Relaxed structures: Ba2NiF6

The outermost plane of Ba on both faces of a (0001) film of Ba2NiF6 was replaced by Ca, Sr or Pb. The film has 18 atoms in its cell. They relaxed, at the in-plane lattice that an earlier step gave it.

A (0001) film of Ba2NiF6, about 9 Å thick (on the ordered crystal's own axes), spin-polarized, relaxed in PBEsol (GPAW) (doubtful):
18
Lattice="5.692 0 0 -2.846 4.9294 0 0 0 19.8673" pbc="T T F"
F 0 1.647 6.61
Ba 2.846 1.643 6.604
F -1.419 4.106 6.61
F 1.419 4.106 6.61
Ni 0 0 7.69
F 1.485 0.857 8.746
F 4.207 0.857 8.746
F 2.846 3.215 8.746
Ba 0 3.286 8.814
Ba 2.846 1.643 11.053
F 0 1.715 11.121
F -1.361 4.072 11.121
F 1.361 4.072 11.121
Ni 0 0 12.178
F 1.427 0.824 13.258
F 4.265 0.824 13.258
Ba 0 3.286 13.264
F 2.846 3.282 13.258

A (0001) film of Ba2NiF6, about 9 Å thick (on the ordered crystal's own axes), spin-polarized, relaxed in rVV10 (our DFT code):
18
Lattice="5.692 0 0 -2.846 4.9294 0 0 0 19.8673" pbc="T T F"
Ba 2.846 1.643 6.516
F 0 1.658 6.536
F -1.41 4.1 6.536
F 1.41 4.1 6.536
Ni 0 0 7.645
F 1.488 0.859 8.733
F 4.203 0.859 8.733
F 2.846 3.211 8.733
Ba 0 3.286 8.816
Ba 2.846 1.643 11.051
F 0 1.719 11.135
F -1.357 4.07 11.135
F 1.357 4.07 11.135
Ni 0 0 12.222
F 1.436 0.829 13.331
F 4.256 0.829 13.331
F 2.846 3.271 13.331
Ba 0 3.286 13.351

A (0001) film of Ba2NiF6, about 9 Å thick (on the ordered crystal's own axes), spin-polarized, relaxed in r2SCAN (our DFT code):
18
Lattice="5.692 0 0 -2.846 4.9294 0 0 0 19.8673" pbc="T T F"
F 0 1.644 6.595
Ba 2.846 1.643 6.567
F -1.423 4.108 6.595
F 1.423 4.108 6.595
Ni 0 0 7.68
F 1.48 0.855 8.739
F 4.212 0.855 8.739
F 2.846 3.22 8.739
Ba 0 3.286 8.819
Ba 2.846 1.643 11.048
F 0 1.709 11.129
F -1.366 4.075 11.129
F 1.366 4.075 11.129
Ni 0 0 12.187
F 1.423 0.822 13.272
F 4.269 0.822 13.272
Ba 0 3.286 13.301
F 2.846 3.286 13.272

A (0001) film of Ba2NiF6, about 9 Å thick (on the ordered crystal's own axes), with Ca for the outermost Ba, spin-polarized, relaxed in PBEsol (GPAW):
18
Lattice="5.692 0 0 -2.846 4.9294 0 0 0 19.593" pbc="T T F"
F 0 1.667 6.54
F -1.402 4.096 6.54
F 1.402 4.096 6.54
Ca 2.846 1.643 6.87
Ni 0 0 7.529
F 1.523 0.879 8.574
F 4.169 0.879 8.574
F 2.846 3.171 8.574
Ba 0 3.286 8.629
Ba 2.846 1.643 10.964
F 0 1.758 11.019
F -1.323 4.05 11.019
F 1.323 4.05 11.019
Ni 0 0 12.064
Ca 0 3.286 12.723
F 1.444 0.833 13.053
F 4.248 0.833 13.053
F 2.846 3.262 13.053

A (0001) film of Ba2NiF6, about 9 Å thick (on the ordered crystal's own axes), with Ca for the outermost Ba, spin-polarized, relaxed in rVV10 (our DFT code):
18
Lattice="5.692 0 0 -2.846 4.9294 0 0 0 19.593" pbc="T T F"
F 0 1.681 6.479
F -1.39 4.089 6.479
F 1.39 4.089 6.479
Ca 2.846 1.643 6.797
Ni 0 0 7.487
F 1.524 0.88 8.564
F 4.168 0.88 8.564
F 2.846 3.169 8.564
Ba 0 3.286 8.638
Ba 2.846 1.643 10.955
F 0 1.76 11.029
F -1.322 4.049 11.029
F 1.322 4.049 11.029
Ni 0 0 12.106
Ca 0 3.286 12.796
F 1.456 0.841 13.114
F 4.236 0.841 13.114
F 2.846 3.248 13.114

A (0001) film of Ba2NiF6, about 9 Å thick (on the ordered crystal's own axes), with Ca for the outermost Ba, spin-polarized, relaxed in r2SCAN (our DFT code):
18
Lattice="5.692 0 0 -2.846 4.9294 0 0 0 19.593" pbc="T T F"
F 0 1.665 6.534
F -1.404 4.097 6.534
F 1.404 4.097 6.534
Ca 2.846 1.643 6.843
Ni 0 0 7.524
F 1.518 0.876 8.57
F 4.174 0.876 8.57
F 2.846 3.177 8.57
Ba 0 3.286 8.635
Ba 2.846 1.643 10.958
F 0 1.753 11.023
F -1.328 4.053 11.023
F 1.328 4.053 11.023
Ni 0 0 12.069
Ca 0 3.286 12.75
F 1.442 0.833 13.06
F 4.25 0.833 13.06
F 2.846 3.264 13.06

A (0001) film of Ba2NiF6, about 9 Å thick (on the ordered crystal's own axes), with Sr for the outermost Ba, spin-polarized, relaxed in PBEsol (GPAW):
18
Lattice="5.692 0 0 -2.846 4.9294 0 0 0 19.593" pbc="T T F"
F 0 1.657 6.506
F -1.411 4.101 6.506
F 1.411 4.101 6.506
Sr 2.846 1.643 6.671
Ni 0 0 7.545
F 1.502 0.867 8.593
F 4.19 0.867 8.593
F 2.846 3.195 8.593
Ba 0 3.286 8.656
Ba 2.846 1.643 10.937
F 0 1.735 11
F -1.344 4.062 11
F 1.344 4.062 11
Ni 0 0 12.048
Sr 0 3.286 12.922
F 1.435 0.828 13.087
F 4.257 0.828 13.087
F 2.846 3.273 13.087

A (0001) film of Ba2NiF6, about 9 Å thick (on the ordered crystal's own axes), with Sr for the outermost Ba, spin-polarized, relaxed in rVV10 (our DFT code):
18
Lattice="5.692 0 0 -2.846 4.9294 0 0 0 19.593" pbc="T T F"
F 0 1.669 6.436
F -1.401 4.095 6.436
F 1.401 4.095 6.436
Sr 2.846 1.643 6.588
Ni 0 0 7.501
F 1.504 0.869 8.582
F 4.188 0.869 8.582
F 2.846 3.192 8.582
Ba 0 3.286 8.662
Ba 2.846 1.643 10.931
F 0 1.737 11.011
F -1.342 4.061 11.011
F 1.342 4.061 11.011
Ni 0 0 12.092
Sr 0 3.286 13.005
F 1.445 0.834 13.157
F 4.247 0.834 13.157
F 2.846 3.261 13.157

A (0001) film of Ba2NiF6, about 9 Å thick (on the ordered crystal's own axes), with Sr for the outermost Ba, spin-polarized, relaxed in r2SCAN (our DFT code):
18
Lattice="5.692 0 0 -2.846 4.9294 0 0 0 19.593" pbc="T T F"
F 0 1.654 6.494
F -1.414 4.103 6.494
F 1.414 4.103 6.494
Sr 2.846 1.643 6.638
Ni 0 0 7.538
F 1.497 0.864 8.588
F 4.195 0.864 8.588
F 2.846 3.201 8.588
Ba 0 3.286 8.662
Ba 2.846 1.643 10.931
F 0 1.728 11.005
F -1.349 4.065 11.005
F 1.349 4.065 11.005
Ni 0 0 12.055
Sr 0 3.286 12.955
F 1.432 0.827 13.099
F 4.26 0.827 13.099
F 2.846 3.276 13.099

A (0001) film of Ba2NiF6, about 9 Å thick (on the ordered crystal's own axes), with Pb for the outermost Ba, spin-polarized, relaxed in PBEsol (GPAW):
18
Lattice="5.692 0 0 -2.846 4.9294 0 0 0 19.593" pbc="T T F"
F 0 1.662 6.536
F -1.407 4.098 6.536
F 1.407 4.098 6.536
Pb 2.846 1.643 6.675
Ni 0 0 7.534
F 1.517 0.876 8.583
F 4.175 0.876 8.583
F 2.846 3.178 8.583
Ba 0 3.286 8.621
Ba 2.846 1.643 10.972
F 0 1.751 11.01
F -1.329 4.054 11.01
F 1.329 4.054 11.01
Ni 0 0 12.059
Pb 0 3.286 12.918
F 1.439 0.831 13.057
F 4.253 0.831 13.057
F 2.846 3.268 13.057

A (0001) film of Ba2NiF6, about 9 Å thick (on the ordered crystal's own axes), with Pb for the outermost Ba, spin-polarized, relaxed in rVV10 (our DFT code):
18
Lattice="5.692 0 0 -2.846 4.9294 0 0 0 19.593" pbc="T T F"
F 0 1.673 6.467
F -1.397 4.093 6.467
F 1.397 4.093 6.467
Pb 2.846 1.643 6.568
Ni 0 0 7.5
F 1.513 0.874 8.581
F 4.179 0.874 8.581
F 2.846 3.182 8.581
Ba 0 3.286 8.639
Ba 2.846 1.643 10.954
F 0 1.747 11.012
F -1.333 4.056 11.012
F 1.333 4.056 11.012
Ni 0 0 12.093
Pb 0 3.286 13.025
F 1.449 0.837 13.127
F 4.243 0.837 13.127
F 2.846 3.256 13.127

A (0001) film of Ba2NiF6, about 9 Å thick (on the ordered crystal's own axes), with Pb for the outermost Ba, spin-polarized, relaxed in r2SCAN (our DFT code):
18
Lattice="5.692 0 0 -2.846 4.9294 0 0 0 19.593" pbc="T T F"
F 0 1.662 6.531
F -1.407 4.099 6.531
F 1.407 4.099 6.531
Pb 2.846 1.643 6.641
Ni 0 0 7.53
F 1.513 0.873 8.579
F 4.179 0.873 8.579
F 2.846 3.183 8.579
Ba 0 3.286 8.633
Ba 2.846 1.643 10.96
F 0 1.747 11.015
F -1.333 4.056 11.015
F 1.333 4.056 11.015
Ni 0 0 12.063
Pb 0 3.286 12.952
F 1.439 0.831 13.062
F 4.253 0.831 13.062
F 2.846 3.268 13.062
